Relaxed structures: CaCeZr2O7

Biaxial strain was applied to CaCeZr2O7 in the (100) plane. Positive strain is tensile. Indices refer to the conventional cell of the ordered crystal (Imma). On the cubic axes of the simpler crystal in which Ca and Ce aren't told apart, (100) is of the type {110}. The atoms and the rest of the lattice relaxed, so that the only stress is the imposed one.

CaCeZr2O7 (Imma), -1.5% biaxial strain in the (100) plane, relaxed in PBE (VASP):
{"group": "Imma", "cell": {"a": 7.486, "b": 7.528, "c": 10.477}, "sites": [["Ca", "4b", 0, 0, 0.5], ["Ce", "4c", 0.25, 0.25, 0.25], ["O", "4e", 0, 0.25, 0.0878], ["O", "4e", 0, 0.25, 0.3627], ["O", "4e", 0, 0.25, 0.6667], ["O", "16j", 0.2088, 0.0307, 0.8715], ["Zr", "4a", 0, 0, 0], ["Zr", "4d", 0.25, 0.25, 0.75]]}

CaCeZr2O7 (Imma), +1.5% biaxial strain in the (100) plane, relaxed in PBE (VASP):
{"group": "Imma", "cell": {"a": 7.381, "b": 7.714, "c": 10.796}, "sites": [["Ca", "4c", 0.25, 0.25, 0.25], ["Ce", "4b", 0, 0, 0.5], ["O", "4e", 0, 0.25, 0.0786], ["O", "4e", 0, 0.25, 0.3915], ["O", "4e", 0, 0.25, 0.663], ["O", "16j", 0.219, 0.0447, 0.8781], ["Zr", "4a", 0, 0, 0], ["Zr", "4d", 0.25, 0.25, 0.75]]}

CaCeZr2O7 (Imma), +3% biaxial strain in the (100) plane, relaxed in PBE (VASP):
{"group": "Imma", "cell": {"a": 7.318, "b": 7.828, "c": 10.956}, "sites": [["Ca", "4c", 0.25, 0.25, 0.25], ["Ce", "4b", 0, 0, 0.5], ["O", "4e", 0, 0.25, 0.0771], ["O", "4e", 0, 0.25, 0.3933], ["O", "4e", 0, 0.25, 0.6643], ["O", "16j", 0.219, 0.0465, 0.8783], ["Zr", "4a", 0, 0, 0], ["Zr", "4d", 0.25, 0.25, 0.75]]}

CaCeZr2O7 (Imma), +3% biaxial strain in the (100) plane, other dimensions held, relaxed in PBE (VASP):
{"group": "Imma", "cell": {"a": 7.451, "b": 7.828, "c": 10.956}, "sites": [["Ca", "4c", 0.25, 0.25, 0.25], ["Ce", "4b", 0, 0, 0.5], ["O", "4e", 0, 0.25, 0.0771], ["O", "4e", 0, 0.25, 0.3936], ["O", "4e", 0, 0.25, 0.6668], ["O", "16j", 0.2185, 0.0471, 0.8789], ["Zr", "4a", 0, 0, 0], ["Zr", "4d", 0.25, 0.25, 0.75]]}
